Relaxed structures: In4GaP3As2

Biaxial strain was applied to In4GaP3As2 in the (0001) plane. Positive strain is tensile. Indices refer to the conventional cell of the ordered crystal (R3m). The atoms and the rest of the lattice relaxed, so that the only stress is the imposed one.

In4GaP3As2 (R3m), -2.4% biaxial strain in the (0001) plane, relaxed in PBEsol (VASP):
{"group": "Cm", "cell": {"a": 7.024, "b": 4.055, "c": 17.419, "beta": 97.73}, "sites": [["As", "2a", 0.054, 0.5, 0.662], ["As", "2a", 0.2505, 0.5, 0.2515], ["Ga", "2a", 0.1011, 0.5, 0.8035], ["In", "2a", 0.2007, 0, 0.6023], ["In", "2a", 0.301, 0.5, 0.403], ["In", "2a", 0.3971, 0, 0.1913], ["In", "2a", 0.4974, 0.5, 0.9918], ["P", "2a", 0.1519, 0, 0.4557], ["P", "2a", 0.3484, 0, 0.0448], ["P", "2a", 0.448, 0.5, 0.8441]]}

In4GaP3As2 (R3m), -1.2% biaxial strain in the (0001) plane, relaxed in PBEsol (VASP):
{"group": "Cm", "cell": {"a": 7.11, "b": 4.105, "c": 17.297, "beta": 97.87}, "sites": [["As", "2a", 0.2498, 0, 0.7492], ["As", "2a", 0.4463, 0, 0.3389], ["Ga", "2a", 0.3987, 0, 0.1962], ["In", "2a", 0.0024, 0, 0.0073], ["In", "2a", 0.1027, 0.5, 0.8079], ["In", "2a", 0.1987, 0, 0.5963], ["In", "2a", 0.2991, 0.5, 0.3971], ["P", "2a", 0.0521, 0, 0.1563], ["P", "2a", 0.1519, 0.5, 0.9557], ["P", "2a", 0.3483, 0.5, 0.545]]}

In4GaP3As2 (R3m), +1.2% biaxial strain in the (0001) plane, relaxed in PBEsol (VASP):
{"group": "Cm", "cell": {"a": 7.283, "b": 4.205, "c": 17.067, "beta": 98.18}, "sites": [["As", "2a", 0.2502, 0, 0.7507], ["As", "2a", 0.4469, 0, 0.3407], ["Ga", "2a", 0.3985, 0, 0.1956], ["In", "2a", 0.002, 0, 0.0057], ["In", "2a", 0.1021, 0.5, 0.8063], ["In", "2a", 0.1984, 0, 0.5951], ["In", "2a", 0.2986, 0.5, 0.3958], ["P", "2a", 0.0523, 0, 0.157], ["P", "2a", 0.1523, 0.5, 0.9567], ["P", "2a", 0.3488, 0.5, 0.5464]]}

In4GaP3As2 (R3m), +2.4% biaxial strain in the (0001) plane, relaxed in PBEsol (VASP):
{"group": "Cm", "cell": {"a": 7.369, "b": 4.255, "c": 16.955, "beta": 98.33}, "sites": [["As", "2a", 0.0528, 0.5, 0.6585], ["As", "2a", 0.2496, 0.5, 0.2486], ["Ga", "2a", 0.1015, 0.5, 0.8047], ["In", "2a", 0.2016, 0, 0.6048], ["In", "2a", 0.3018, 0.5, 0.4055], ["In", "2a", 0.3982, 0, 0.1945], ["In", "2a", 0.4983, 0.5, 0.9951], ["P", "2a", 0.151, 0, 0.4529], ["P", "2a", 0.3476, 0, 0.0428], ["P", "2a", 0.4475, 0.5, 0.8426]]}

In4GaP3As2 (R3m), +2.4% biaxial strain in the (0001) plane, other dimensions held, relaxed in PBEsol (VASP):
{"group": "Cm", "cell": {"a": 7.369, "b": 4.255, "c": 17.189, "beta": 98.22}, "sites": [["As", "2a", 0.2502, 0, 0.7509], ["As", "2a", 0.447, 0, 0.3411], ["Ga", "2a", 0.3987, 0, 0.1959], ["In", "2a", 0.0018, 0, 0.0054], ["In", "2a", 0.1019, 0.5, 0.806], ["In", "2a", 0.1984, 0, 0.595], ["In", "2a", 0.2986, 0.5, 0.3957], ["P", "2a", 0.0523, 0, 0.1568], ["P", "2a", 0.1522, 0.5, 0.9566], ["P", "2a", 0.3489, 0.5, 0.5465]]}
